Relaxed structures: TiAu4

In TiAu4, one Ti atom in 6 was replaced by Li, Co or Pd. All runs used one cell of 30 atoms, in which the atoms and the lattice relaxed.

Li substituting for Ti in TiAu4 (C2/m), 1 in 6, relaxed in r2SCAN:
{"group": "C2/m", "cell": {"a": 9.2, "b": 11.955, "c": 9.206, "beta": 90.08}, "sites": [["Au", "4i", 0.0958, 0, 0.6969], ["Au", "4i", 0.0974, 0.5, 0.1994], ["Au", "4i", 0.1972, 0.5, 0.9068], ["Au", "4i", 0.1987, 0, 0.4001], ["Au", "8j", 0.0939, 0.3329, 0.7001], ["Au", "8j", 0.0941, 0.1658, 0.1976], ["Au", "8j", 0.1992, 0.1676, 0.9043], ["Au", "8j", 0.1992, 0.3343, 0.4074], ["Li", "2a", 0, 0, 0], ["Ti", "2d", 0, 0.5, 0.5], ["Ti", "4g", 0, 0.3315, 0], ["Ti", "4h", 0, 0.1659, 0.5]]}

Li substituting for Ti in TiAu4 (C2/m), 1 in 6, relaxed in PBEsol:
{"group": "C2/m", "cell": {"a": 9.108, "b": 11.888, "c": 9.112, "beta": 90.06}, "sites": [["Au", "4i", 0.0963, 0, 0.698], ["Au", "4i", 0.0973, 0.5, 0.1994], ["Au", "4i", 0.198, 0.5, 0.9059], ["Au", "4i", 0.1989, 0, 0.4008], ["Au", "8j", 0.0947, 0.333, 0.7002], ["Au", "8j", 0.0947, 0.1661, 0.1982], ["Au", "8j", 0.1994, 0.3341, 0.4065], ["Au", "8j", 0.1994, 0.1675, 0.904], ["Li", "2a", 0, 0, 0], ["Ti", "2d", 0, 0.5, 0.5], ["Ti", "4g", 0, 0.3316, 0], ["Ti", "4h", 0, 0.1659, 0.5]]}

Li substituting for Ti in TiAu4 (C2/m), 1 in 6, relaxed in HSE06:
{"group": "C2/m", "cell": {"a": 9.202, "b": 11.917, "c": 9.204, "beta": 90.14}, "sites": [["Au", "4i", 0.0956, 0, 0.6967], ["Au", "4i", 0.0972, 0.5, 0.1993], ["Au", "4i", 0.1968, 0.5, 0.9068], ["Au", "4i", 0.1987, 0, 0.4008], ["Au", "8j", 0.0939, 0.3329, 0.6997], ["Au", "8j", 0.0947, 0.166, 0.1977], ["Au", "8j", 0.1989, 0.1677, 0.904], ["Au", "8j", 0.1991, 0.3343, 0.4072], ["Li", "2a", 0, 0, 0], ["Ti", "2d", 0, 0.5, 0.5], ["Ti", "4g", 0, 0.3313, 0], ["Ti", "4h", 0, 0.1661, 0.5]]}

Co substituting for Ti in TiAu4 (C2/m), 1 in 6, spin-polarized, relaxed in r2SCAN:
{"group": "C2/m", "cell": {"a": 9.199, "b": 11.948, "c": 9.211, "beta": 90.12}, "sites": [["Au", "4i", 0.0934, 0, 0.3007], ["Au", "4i", 0.0959, 0.5, 0.8013], ["Au", "4i", 0.1988, 0, 0.5961], ["Au", "4i", 0.1991, 0.5, 0.0941], ["Au", "8j", 0.0942, 0.3331, 0.3005], ["Au", "8j", 0.0955, 0.167, 0.8013], ["Au", "8j", 0.198, 0.1668, 0.0947], ["Au", "8j", 0.1995, 0.3341, 0.5938], ["Co", "2a", 0, 0, 0], ["Ti", "2d", 0, 0.5, 0.5], ["Ti", "4g", 0, 0.3322, 0], ["Ti", "4h", 0, 0.1665, 0.5]]}

Co substituting for Ti in TiAu4 (C2/m), 1 in 6, spin-polarized, relaxed in PBEsol:
{"group": "C2/m", "cell": {"a": 9.1, "b": 11.897, "c": 9.097, "beta": 90.0}, "sites": [["Au", "4i", 0.0945, 0.5, 0.1987], ["Au", "4i", 0.0946, 0, 0.7012], ["Au", "4i", 0.1989, 0, 0.4052], ["Au", "4i", 0.2012, 0.5, 0.9055], ["Au", "8j", 0.0948, 0.1662, 0.1983], ["Au", "8j", 0.0954, 0.3331, 0.6997], ["Au", "8j", 0.1992, 0.3335, 0.4048], ["Au", "8j", 0.1993, 0.1667, 0.9048], ["Co", "2a", 0, 0, 0], ["Ti", "2d", 0, 0.5, 0.5], ["Ti", "4g", 0, 0.3323, 0], ["Ti", "4h", 0, 0.1662, 0.5]]}

Co substituting for Ti in TiAu4 (C2/m), 1 in 6, spin-polarized, relaxed in HSE06 (doubtful):
{"group": "C2/m", "cell": {"a": 9.211, "b": 11.962, "c": 9.219, "beta": 90.28}, "sites": [["Au", "4i", 0.0916, 0, 0.3006], ["Au", "4i", 0.0975, 0.5, 0.8009], ["Au", "4i", 0.1986, 0, 0.5945], ["Au", "4i", 0.2006, 0.5, 0.0968], ["Au", "8j", 0.0934, 0.3339, 0.3031], ["Au", "8j", 0.0975, 0.1688, 0.7997], ["Au", "8j", 0.1969, 0.1664, 0.0955], ["Au", "8j", 0.2006, 0.3341, 0.5945], ["Co", "2a", 0, 0, 0], ["Ti", "2d", 0, 0.5, 0.5], ["Ti", "4g", 0, 0.3338, 0], ["Ti", "4h", 0, 0.1671, 0.5]]}

Pd substituting for Ti in TiAu4 (C2/m), 1 in 6, relaxed in r2SCAN:
{"group": "C2/m", "cell": {"a": 9.2, "b": 12.007, "c": 9.207, "beta": 90.14}, "sites": [["Au", "4i", 0.0946, 0, 0.6979], ["Au", "4i", 0.0966, 0.5, 0.1986], ["Au", "4i", 0.198, 0.5, 0.9064], ["Au", "4i", 0.1984, 0, 0.4028], ["Au", "8j", 0.0942, 0.3337, 0.6992], ["Au", "8j", 0.0957, 0.1683, 0.2012], ["Au", "8j", 0.1995, 0.3343, 0.407], ["Au", "8j", 0.2001, 0.1687, 0.9037], ["Pd", "2a", 0, 0, 0], ["Ti", "2d", 0, 0.5, 0.5], ["Ti", "4g", 0, 0.3323, 0], ["Ti", "4h", 0, 0.1668, 0.5]]}

Pd substituting for Ti in TiAu4 (C2/m), 1 in 6, relaxed in PBEsol:
{"group": "C2/m", "cell": {"a": 9.106, "b": 11.943, "c": 9.109, "beta": 90.08}, "sites": [["Au", "4i", 0.0951, 0, 0.6988], ["Au", "4i", 0.0965, 0.5, 0.1987], ["Au", "4i", 0.1987, 0, 0.4034], ["Au", "4i", 0.1987, 0.5, 0.9054], ["Au", "8j", 0.0948, 0.3336, 0.6993], ["Au", "8j", 0.0964, 0.1682, 0.2014], ["Au", "8j", 0.1996, 0.3341, 0.406], ["Au", "8j", 0.2004, 0.1684, 0.9034], ["Pd", "2a", 0, 0, 0], ["Ti", "2d", 0, 0.5, 0.5], ["Ti", "4g", 0, 0.3321, 0], ["Ti", "4h", 0, 0.1667, 0.5]]}

Pd substituting for Ti in TiAu4 (C2/m), 1 in 6, relaxed in HSE06:
{"group": "C2/m", "cell": {"a": 9.198, "b": 11.976, "c": 9.203, "beta": 90.18}, "sites": [["Au", "4i", 0.0947, 0, 0.698], ["Au", "4i", 0.0963, 0.5, 0.1982], ["Au", "4i", 0.198, 0.5, 0.9063], ["Au", "4i", 0.198, 0, 0.4033], ["Au", "8j", 0.0942, 0.3338, 0.6988], ["Au", "8j", 0.0962, 0.1686, 0.2013], ["Au", "8j", 0.1994, 0.3343, 0.4069], ["Au", "8j", 0.1999, 0.1689, 0.9034], ["Pd", "2a", 0, 0, 0], ["Ti", "2d", 0, 0.5, 0.5], ["Ti", "4g", 0, 0.332, 0], ["Ti", "4h", 0, 0.1669, 0.5]]}
